Relaxed structures: Ta3Nb3As2P4

The amount of Hf in Ta3Nb3As2P4 was varied, by putting it in place of one Ta atom (site 2 of 3) in cells of 36 and 24 atoms. In each cell the atoms and the lattice relaxed.

Hf substituting for Ta (site 2 of 3) in Ta3Nb3As2P4 (Cm), 11.1% Hf, relaxed in PBE (VASP):
36
Lattice="-6.0337 5.0622 0.0148 6.0337 5.0622 -0.0148 2.8645 0 -9.7926" pbc="T T T"
P 3.787 3.353 -9.53
P -2.241 5.062 -9.516
P 3.787 6.772 -9.53
Ta -0.388 3.383 -9.042
Hf 5.657 5.062 -9.049
Ta -0.388 6.741 -9.042
Ta 2.422 1.687 -8.188
Ta 2.408 5.062 -8.187
Ta 2.422 8.437 -8.188
As 0.056 1.713 -7.056
As 0.047 5.062 -7.077
As 0.056 8.411 -7.056
P 2.815 3.38 -6.28
P -3.231 5.062 -6.26
P 2.815 6.744 -6.28
Nb -1.409 3.382 -5.721
Nb 4.633 5.062 -5.748
Nb -1.409 6.743 -5.721
Ta 1.48 1.698 -4.863
Ta 1.479 5.062 -4.867
Ta 1.48 8.427 -4.863
As 5.111 3.373 -3.813
As -0.921 5.062 -3.794
As 5.111 6.751 -3.813
P 1.869 3.382 -2.968
P -4.168 5.062 -2.965
P 1.869 6.742 -2.968
Nb -2.342 3.38 -2.39
Nb 3.696 5.062 -2.398
Nb -2.342 6.745 -2.39
Nb 0.493 1.688 -1.607
Nb 0.486 5.062 -1.609
Nb 0.493 8.437 -1.607
P -1.822 1.714 -0.556
P -1.822 8.41 -0.556
P -1.839 5.062 -0.541

Hf substituting for Ta (site 2 of 3) in Ta3Nb3As2P4 (Cm), 16.7% Hf, relaxed in PBE (VASP):
24
Lattice="-6.0416 1.6899 0.0137 0.0003 6.7607 -0.0001 -3.1752 -1.6901 -9.7834" pbc="T T T"
P -8.294 -0.025 -9.507
P -8.302 3.405 -9.507
Hf -6.426 1.691 -9.03
Ta -6.435 5.069 -9.033
Ta -3.626 -0.007 -8.173
Ta -3.626 3.388 -8.18
As -5.99 -0.022 -7.045
As -5.989 3.401 -7.043
P -3.23 1.687 -6.27
P -3.224 5.074 -6.267
Nb -7.45 1.691 -5.721
Nb -7.455 5.069 -5.704
Ta -4.557 -0.003 -4.854
Ta -4.56 3.383 -4.847
As -6.964 3.378 -3.785
As -6.962 6.762 -3.786
P -4.169 1.695 -2.958
P -4.17 5.066 -2.959
Nb -2.344 3.381 -2.387
Nb -2.343 6.76 -2.397
Nb -5.549 3.376 -1.601
Nb -5.551 6.764 -1.595
P -1.82 1.664 -0.558
P -1.828 5.097 -0.562
